Relaxed structures: CuSnBi

In CuSnBi, a fraction x of the Sn atoms was replaced by Cd. Every composition used one cell of 12 atoms with 4 of these sites, and the atoms and the lattice relaxed.

CuSnBi (F-43m), relaxed in MS-PBEl (VASP):
{"group": "F-43m", "cell": {"a": 6.602}, "sites": [["Bi", "4d", 0.25, 0.25, 0.75], ["Cu", "4a", 0, 0, 0], ["Sn", "4c", 0.25, 0.25, 0.25]]}

CuSnBi (F-43m), relaxed in BLYP (SIESTA):
{"group": "F-43m", "cell": {"a": 6.874}, "sites": [["Bi", "4d", 0.25, 0.25, 0.75], ["Cu", "4a", 0, 0, 0], ["Sn", "4c", 0.25, 0.25, 0.25]]}

Cu4CdSn3Bi4 (P-43m), relaxed in MS-PBEl (VASP):
{"group": "P-43m", "cell": {"a": 6.571}, "sites": [["Bi", "1a", 0, 0, 0], ["Bi", "3c", 0, 0.5, 0.5], ["Cd", "1b", 0.5, 0.5, 0.5], ["Cu", "4e", 0.2458, 0.2458, 0.2458], ["Sn", "3d", 0, 0, 0.5]]}

Cu2CdSnBi2 (P-4m2), relaxed in PBEsol (VASP):
{"group": "P-4m2", "cell": {"a": 4.606, "c": 6.469}, "sites": [["Bi", "1a", 0, 0, 0], ["Bi", "1c", 0.5, 0.5, 0.5], ["Cd", "1d", 0, 0, 0.5], ["Cu", "2g", 0, 0.5, 0.2456], ["Sn", "1b", 0.5, 0.5, 0]]}

Cu2CdSnBi2 (P-4m2), relaxed in r2SCAN (VASP):
{"group": "P-4m2", "cell": {"a": 4.643, "c": 6.528}, "sites": [["Bi", "1a", 0, 0, 0], ["Bi", "1c", 0.5, 0.5, 0.5], ["Cd", "1d", 0, 0, 0.5], ["Cu", "2g", 0, 0.5, 0.2448], ["Sn", "1b", 0.5, 0.5, 0]]}

Cu2CdSnBi2 (P-4m2), relaxed in MS-PBEl (VASP):
{"group": "P-4m2", "cell": {"a": 4.617, "c": 6.53}, "sites": [["Bi", "1a", 0, 0, 0], ["Bi", "1c", 0.5, 0.5, 0.5], ["Cd", "1d", 0, 0, 0.5], ["Cu", "2g", 0, 0.5, 0.2445], ["Sn", "1b", 0.5, 0.5, 0]]}

Cu2CdSnBi2 (P-4m2), relaxed in BLYP (SIESTA):
{"group": "P-4m2", "cell": {"a": 4.796, "c": 6.721}, "sites": [["Bi", "1a", 0, 0, 0], ["Bi", "1c", 0.5, 0.5, 0.5], ["Cd", "1d", 0, 0, 0.5], ["Cu", "2g", 0, 0.5, 0.2511], ["Sn", "1b", 0.5, 0.5, 0]]}

Cu4Cd3SnBi4 (P-43m), relaxed in MS-PBEl (VASP):
{"group": "P-43m", "cell": {"a": 6.489}, "sites": [["Bi", "1b", 0.5, 0.5, 0.5], ["Bi", "3d", 0, 0, 0.5], ["Cd", "3c", 0, 0.5, 0.5], ["Cu", "4e", 0.2485, 0.2485, 0.7516], ["Sn", "1a", 0, 0, 0]]}

CuCdBi (F-43m), relaxed in PBEsol (VASP):
{"group": "F-43m", "cell": {"a": 6.416}, "sites": [["Bi", "4d", 0.25, 0.25, 0.75], ["Cd", "4c", 0.25, 0.25, 0.25], ["Cu", "4a", 0, 0, 0]]}

CuCdBi (F-43m), relaxed in r2SCAN (VASP):
{"group": "F-43m", "cell": {"a": 6.471}, "sites": [["Bi", "4d", 0.25, 0.25, 0.75], ["Cd", "4c", 0.25, 0.25, 0.25], ["Cu", "4a", 0, 0, 0]]}

CuCdBi (F-43m), relaxed in MS-PBEl (VASP):
{"group": "F-43m", "cell": {"a": 6.448}, "sites": [["Bi", "4d", 0.25, 0.25, 0.75], ["Cd", "4c", 0.25, 0.25, 0.25], ["Cu", "4a", 0, 0, 0]]}

CuCdBi (F-43m), relaxed in BLYP (SIESTA):
{"group": "F-43m", "cell": {"a": 6.651}, "sites": [["Bi", "4d", 0.25, 0.25, 0.75], ["Cd", "4c", 0.25, 0.25, 0.25], ["Cu", "4a", 0, 0, 0]]}
